Relaxed structures: Hf3ZrSe8

Sheets with different numbers of (100) layers were taken from layered Hf3ZrSe8, stacked as in the bulk. Indices refer to the conventional cell of the ordered crystal (C2/m). On the hexagonal axes of the simpler crystal in which Zr and Hf aren't told apart, (100) is of the type {0001}. Each sheet stands free in vacuum, and its atoms and in-plane lattice relaxed.

Hf3ZrSe8 (C2/m), relaxed in r2SCAN+D3(BJ) (VASP):
{"group": "C2/m", "cell": {"a": 12.383, "b": 7.511, "c": 6.5, "beta": 90.01}, "sites": [["Hf", "2d", 0, 0.5, 0.5], ["Hf", "4g", 0, 0.2503, 0], ["Se", "4i", 0.1253, 0.5, 0.1671], ["Se", "4i", 0.1259, 0, 0.1631], ["Se", "8j", 0.1259, 0.2524, 0.6682], ["Zr", "2c", 0, 0, 0.5]]}

Hf3ZrSe8 (C2/m), relaxed in rev-vdW-DF2 (Quantum ESPRESSO):
{"group": "C2/m", "cell": {"a": 12.389, "b": 7.509, "c": 6.496, "beta": 90.01}, "sites": [["Hf", "2d", 0, 0.5, 0.5], ["Hf", "4g", 0, 0.2501, 0], ["Se", "4i", 0.1274, 0.5, 0.8332], ["Se", "4i", 0.1279, 0, 0.8358], ["Se", "8j", 0.1279, 0.2516, 0.3325], ["Zr", "2c", 0, 0, 0.5]]}

A sheet of Hf3ZrSe8 (C2/m), 1 layer, relaxed in r2SCAN+D3(BJ) (VASP):
12
Lattice="6.511 0 0 0 7.5377 0 0 0 16.1739" pbc="T T F"
Se 5.45 0 6.53
Se 2.162 1.903 6.529
Se 5.424 3.769 6.537
Se 2.162 5.635 6.529
Zr 3.256 0 8.087
Hf 0 1.887 8.087
Hf 3.256 3.769 8.087
Hf 0 5.65 8.087
Se 1.061 0 9.644
Se 4.349 1.903 9.645
Se 1.087 3.769 9.637
Se 4.349 5.635 9.645

A sheet of Hf3ZrSe8 (C2/m), 1 layer, relaxed in rev-vdW-DF2 (Quantum ESPRESSO):
12
Lattice="6.5031 0 0 0 7.536 0 0 0 16.1739" pbc="T T F"
Se 5.437 0 6.51
Se 2.163 1.896 6.51
Se 5.419 3.768 6.514
Se 2.163 5.64 6.51
Zr 3.252 0 8.087
Hf 0 1.885 8.087
Hf 3.252 3.768 8.087
Hf 0 5.651 8.087
Se 1.066 0 9.664
Se 4.34 1.896 9.664
Se 1.084 3.768 9.66
Se 4.34 5.64 9.664

A sheet of Hf3ZrSe8 (C2/m), 2 layers, relaxed in r2SCAN+D3(BJ) (VASP):
24
Lattice="6.5036 0 0 0 7.5292 0 0 0 22.335" pbc="T T F"
Se 5.444 0 6.503
Se 2.161 1.9 6.503
Se 5.419 3.765 6.51
Se 2.161 5.629 6.503
Zr 3.253 0 8.066
Hf 0.001 1.885 8.061
Hf 3.252 3.765 8.062
Hf 0.001 5.644 8.061
Se 1.06 0 9.619
Se 4.346 1.901 9.62
Se 1.086 3.765 9.611
Se 4.346 5.628 9.62
Se 5.416 0 12.724
Se 2.157 1.864 12.715
Se 5.442 3.765 12.716
Se 2.157 5.665 12.715
Hf 3.25 0 14.273
Hf 6.501 1.88 14.274
Zr 3.249 3.765 14.269
Hf 6.501 5.65 14.274
Se 1.084 0 15.825
Se 4.342 1.865 15.832
Se 1.058 3.765 15.832
Se 4.342 5.664 15.832

A sheet of Hf3ZrSe8 (C2/m), 2 layers, relaxed in rev-vdW-DF2 (Quantum ESPRESSO):
24
Lattice="6.497 0 0 0 7.5295 0 0 0 22.335" pbc="T T F"
Se 5.432 0 6.488
Se 2.162 1.895 6.488
Se 5.415 3.765 6.493
Se 2.162 5.635 6.488
Zr 3.249 0 8.071
Hf 0.001 1.883 8.067
Hf 3.248 3.765 8.068
Hf 0.001 5.646 8.067
Se 1.066 0 9.648
Se 4.337 1.895 9.649
Se 1.083 3.765 9.643
Se 4.337 5.635 9.649
Se 5.412 0 12.692
Se 2.159 1.87 12.686
Se 5.43 3.765 12.687
Se 2.159 5.66 12.686
Hf 3.247 0 14.267
Hf 6.495 1.881 14.268
Zr 3.247 3.765 14.264
Hf 6.495 5.648 14.268
Se 1.081 0 15.842
Se 4.334 1.87 15.847
Se 1.063 3.765 15.847
Se 4.334 5.659 15.847
